Orthorhombic Fe4Co3Pt from first principles

Fe4Co3Pt was built from Fe4Co3Pd (Cmmm; itself made from CoFe by substitution) by replacing Pd by Pt.

The geometry is from PBE (GPAW, 650 eV cutoff) under symmetry constraints. Values from the machine-learned potential MACE-MPA-0 and r2SCAN (VASP) follow a separate relaxation.

Computing times, on virtual CPUs of a shared server
Method | k-points | One run
PBE (GPAW) | 8×8×14 | 10 min on 8 CPUs
r2SCAN (VASP) | 8×8×14 | not given
MACE-MPA-0 | n/a | under 1 s on 1 CPU
One run is the wall time to compute the 8-atom cell from scratch, at fixed geometry with those k-points, plus any analysis of its bands, orbitals and charges, which differs between methods.

The density of states is a broadened average over interpolated bands, and can be 20% or more from the value at the Fermi level itself. The spins were started parallel, and another order may lie lower.

Orthorhombic, Cmmm (No. 65), with a = 5.879 Å, b = 11.621 Å, c = 2.871 Å
Fe 8p (0.231, 0.1315, 0)
Co 4j (0, 0.2570, 1/2), 2d (0, 0, 1/2)
Pt 2c (0, 1/2, 1/2)

Property | PBE | MACE-MPA-0 | r2SCAN
Formation energy (eV/atom) | −0.058 | −0.060 | n/a
Spin moment per atom (μB) | 2.15 | n/a | 2.29
Volume per atom (Å³) | 12.26 | 12.34 | 12.12
Bulk modulus (GPa) | n/a | 209 | n/a
Density of states at E_F (states/eV per atom) | 0.97 | n/a | 0.72

It has no band gap in PBE, and the states at the Fermi level are mainly Fe d and Co d.

At 0 K, MACE-MPA-0 finds no imaginary vibration in a supercell of 16 atoms.